Relaxed structures: Rb2ZnAsH

Films of Rb2ZnAsH were cut with (010) or (100) faces. Each has the bulk's composition, and bare surfaces. Indices refer to the conventional cell of the ordered crystal (P21/m). The in-plane lattice was held at the bulk's, and all atoms relaxed.

Rb2ZnAsH (P21/m), relaxed in PBEsol:
{"group": "P2_1/m", "cell": {"a": 7.131, "b": 4.178, "c": 9.889, "beta": 109.85}, "sites": [["As", "2e", 0.3599, 0.25, 0.7142], ["H", "2e", 0.208, 0.25, 0.1764], ["Rb", "2e", 0.1914, 0.75, 0.4059], ["Rb", "2e", 0.2225, 0.75, 0.9528], ["Zn", "2e", 0.4603, 0.25, 0.2444]]}

Rb2ZnAsH (P21/m), relaxed in r2SCAN+SOC:
{"group": "P2_1/m", "cell": {"a": 7.202, "b": 4.202, "c": 10.029, "beta": 109.87}, "sites": [["As", "2e", 0.3616, 0.25, 0.7151], ["H", "2e", 0.2113, 0.25, 0.1769], ["Rb", "2e", 0.1915, 0.75, 0.4064], ["Rb", "2e", 0.2213, 0.75, 0.9524], ["Zn", "2e", 0.4614, 0.25, 0.2441]]}

The (010) surface of Rb2ZnAsH (P21/m), 8.4 Å film, relaxed in HSE06:
20
Lattice="10.097 -0.0114 0 -2.4806 6.8001 0 0 0 19.2671" pbc="T T F"
Rb 8.921 1.684 5.962
H 6.308 5.551 6.222
Rb 3.406 1.331 6.278
As 1.164 3.927 6.771
Zn 6.272 4.137 6.909
As 6.234 2.308 8.216
Rb 3.628 5.57 8.405
Rb -1.161 5.397 8.799
Zn 1.371 2.971 8.929
H 1.499 1.354 9.393
H 6.117 5.435 9.874
Zn 6.246 3.818 10.338
Rb 8.777 1.391 10.468
Rb 3.989 1.219 10.862
As 1.382 4.48 11.051
Zn 1.344 2.652 12.358
As 6.452 2.861 12.496
H 1.309 1.238 13.045
Rb 4.21 5.458 12.989
Rb -1.305 5.104 13.305

The (010) surface of Rb2ZnAsH (P21/m), 8.4 Å film, relaxed in PBEsol:
20
Lattice="9.8889 0.0003 0 -2.4217 6.7076 0 0 0 19.2671" pbc="T T F"
Rb 8.749 1.709 6.023
H 6.181 5.529 6.337
Rb 3.334 1.328 6.364
As 1.147 3.977 6.772
Zn 6.148 4.1 6.976
As 6.121 2.291 8.288
Rb 3.6 5.515 8.453
Rb -1.182 5.33 8.809
Zn 1.342 2.962 8.882
H 1.485 1.349 9.269
H 5.983 5.359 9.998
Zn 6.126 3.746 10.385
Rb 8.65 1.378 10.458
Rb 3.867 1.193 10.814
As 1.346 4.417 10.979
Zn 1.319 2.608 12.291
As 6.32 2.731 12.495
H 1.287 1.179 12.93
Rb 4.133 5.38 12.903
Rb -1.282 4.999 13.244

The (010) surface of Rb2ZnAsH (P21/m), 8.4 Å film, relaxed in r2SCAN:
20
Lattice="10.0291 0.0063 0 -2.452 6.7721 0 0 0 19.2671" pbc="T T F"
Rb 8.907 1.775 5.972
Rb 3.389 1.323 6.343
H 6.232 5.57 6.268
As 1.188 4.096 6.736
Zn 6.212 4.153 6.922
As 6.233 2.38 8.28
Rb 3.681 5.591 8.495
Zn 1.362 3.014 8.808
Rb -1.226 5.362 8.801
H 1.509 1.386 9.133
H 6.068 5.393 10.134
Rb 8.804 1.416 10.466
Zn 6.215 3.765 10.459
Rb 3.896 1.187 10.772
As 1.344 4.398 10.987
Zn 1.365 2.625 12.345
As 6.389 2.683 12.531
Rb 4.189 5.455 12.924
H 1.345 1.208 12.999
Rb -1.33 5.004 13.295

The (010) surface of Rb2ZnAsH (P21/m), 8.4 Å film, relaxed in r2SCAN+SOC:
20
Lattice="10.0292 0.006 0 -2.4522 6.7711 0 0 0 19.2671" pbc="T T F"
Rb 8.907 1.776 5.972
Rb 3.387 1.326 6.344
H 6.242 5.575 6.278
As 1.186 4.098 6.738
Zn 6.218 4.156 6.927
As 6.232 2.378 8.278
Rb 3.681 5.59 8.495
Zn 1.361 3.016 8.809
Rb -1.225 5.364 8.805
H 1.51 1.388 9.133
H 6.067 5.39 10.134
Rb 8.802 1.413 10.462
Zn 6.216 3.761 10.458
Rb 3.896 1.187 10.773
As 1.345 4.399 10.989
Zn 1.359 2.621 12.34
As 6.391 2.679 12.529
Rb 4.19 5.451 12.923
H 1.335 1.202 12.989
Rb -1.33 5.001 13.296

The (100) surface of Rb2ZnAsH (P21/m), 13.4 Å film, relaxed in HSE06:
20
Lattice="4.236 0 0 0 10.097 0 0 0 23.8447" pbc="T T F"
H 1.059 1.318 6.49
Rb 3.177 3.673 6.545
Rb 3.177 9.009 6.533
As 1.059 6.326 7.619
Zn 1.059 1.319 8.199
Zn 3.177 6.323 8.835
As 3.177 1.294 9.416
Rb 1.059 8.689 10.404
H 3.177 6.383 10.545
Rb 1.059 3.973 10.633
Rb 3.177 1.178 13.212
H 1.059 8.865 13.3
Rb 3.177 6.559 13.441
As 1.059 3.857 14.429
Zn 1.059 8.925 15.01
Zn 3.177 3.832 15.646
As 3.177 8.922 16.226
Rb 1.059 1.478 17.299
Rb 1.059 6.239 17.312
H 3.177 3.833 17.354

The (100) surface of Rb2ZnAsH (P21/m), 13.4 Å film, relaxed in PBEsol:
20
Lattice="4.1779 0 0 0 9.8889 0 0 0 23.8447" pbc="T T F"
H 1.044 1.288 6.556
Rb 3.133 3.581 6.614
Rb 3.133 8.841 6.606
As 1.044 6.194 7.666
Zn 1.044 1.293 8.243
Zn 3.133 6.19 8.879
As 3.133 1.272 9.457
Rb 1.044 8.497 10.421
Rb 1.044 3.909 10.643
H 3.133 6.242 10.568
Rb 3.133 1.136 13.202
H 1.044 8.692 13.277
Rb 3.133 6.437 13.423
As 1.044 3.773 14.388
Zn 1.044 8.744 14.966
Zn 3.133 3.752 15.602
As 3.133 8.74 16.179
Rb 1.044 1.464 17.231
Rb 1.044 6.093 17.239
H 3.133 3.757 17.289

The (100) surface of Rb2ZnAsH (P21/m), 13.4 Å film, relaxed in r2SCAN:
20
Lattice="4.2027 0 0 0 10.0291 0 0 0 23.8447" pbc="T T F"
H 1.051 1.302 6.523
Rb 3.152 8.96 6.546
Rb 3.152 3.634 6.559
As 1.051 6.282 7.638
Zn 1.051 1.306 8.213
Zn 3.152 6.279 8.84
As 3.152 1.286 9.419
Rb 1.051 8.62 10.413
H 3.152 6.332 10.531
Rb 1.051 3.959 10.632
Rb 3.152 1.158 13.213
H 1.051 8.814 13.313
Rb 3.152 6.526 13.431
As 1.051 3.831 14.425
Zn 1.051 8.867 15.004
Zn 3.152 3.81 15.631
As 3.152 8.864 16.206
Rb 1.051 1.482 17.286
H 3.152 3.814 17.322
Rb 1.051 6.186 17.299

The (100) surface of Rb2ZnAsH (P21/m), 13.4 Å film, relaxed in r2SCAN+SOC:
20
Lattice="4.2025 0 0 0 10.0292 0 0 0 23.8447" pbc="T T F"
H 1.051 1.303 6.524
Rb 3.152 8.96 6.547
Rb 3.152 3.635 6.56
As 1.051 6.282 7.639
Zn 1.051 1.307 8.214
Zn 3.152 6.28 8.841
As 3.152 1.286 9.42
Rb 1.051 8.62 10.414
H 3.152 6.333 10.532
Rb 1.051 3.959 10.632
Rb 3.152 1.157 13.213
H 1.051 8.813 13.313
Rb 3.152 6.526 13.431
As 1.051 3.83 14.425
Zn 1.051 8.866 15.003
Zn 3.152 3.81 15.631
As 3.152 8.864 16.206
Rb 1.051 1.482 17.285
H 3.152 3.814 17.321
Rb 1.051 6.186 17.297
